Crystal record: Co7Ag (P-6m2)

Co7Ag was derived from Co7Pd (P-6m2) by replacing Pd by Ag.

Structure relaxed by r2SCAN in the program VASP. Relaxed separately: PBEsol (VASP) and the machine-learned potential MACE-MPA-0.

Computing times, on virtual CPUs of a shared Intel Xeon server
Method | k-points | One run
r2SCAN (VASP) | 9×9×10 | not given
r2SCAN (GPAW) | 9×9×10 | 9.2 min on 8 CPUs
PBEsol (VASP) | 9×9×10 | not given
MACE-MPA-0 | n/a | under 1 s on 1 CPU
PBEsol+DMFT (w2dynamics) | 12×12×12 | not given
One run is the wall time to compute the 8-atom cell from scratch, at fixed geometry with those k-points, plus any analysis of its bands, orbitals and charges, which differs between methods. DMFT's k-points and times are for primitive cells, which can have fewer atoms, and one run covers its bands and all the iterations of its loop.

r2SCAN tends to overstate a metal's moments. The density of states is a broadened average over interpolated bands, and can be 20% or more from the value at the Fermi level itself. The spins were started parallel, and another order may lie lower.

{"space_group": "P-6m2 (No. 187)", "abc_angstrom": [5.099, 5.099, 4.088], "angles": [90, 90, 120], "sites": [["Co", "1e", 0.6667, 0.3333, 0], ["Co", "3j", 0.1759, 0.3518, 0], ["Co", "3k", 0.0021, 0.501, 0.5], ["Ag", "1b", 0, 0, 0.5]]}

Property | r2SCAN | PBEsol | MACE-MPA-0
Formation energy (eV/atom) | 0.189 | 0.191 | 0.211
Spin moment per atom (μB) | 1.57 | 1.41 | n/a
Volume per atom (Å³) | 11.51 | 11.14 | 11.82
Bulk modulus (GPa) | n/a | n/a | 176
Density of states at E_F (states/eV per atom) | 0.81 | 0.74 | n/a

It has no band gap in r2SCAN, and the states at the Fermi level are mainly Co d. Dynamical mean-field theory (PBEsol+DMFT in w2dynamics; U = 7.3 eV and J = 0.88 eV on Co d) describes the paramagnet at 600 K. Such results depend on U and J. The paramagnet is a metal whose quasiparticles are damped, so its mass enhancement is rough. It has a mass enhancement of 2.8 and unscreened d moments of up to 1.0 μB.

At 0 K, MACE-MPA-0 finds no imaginary vibration in a supercell of 64 atoms. In r2SCAN it is unstable against its elements.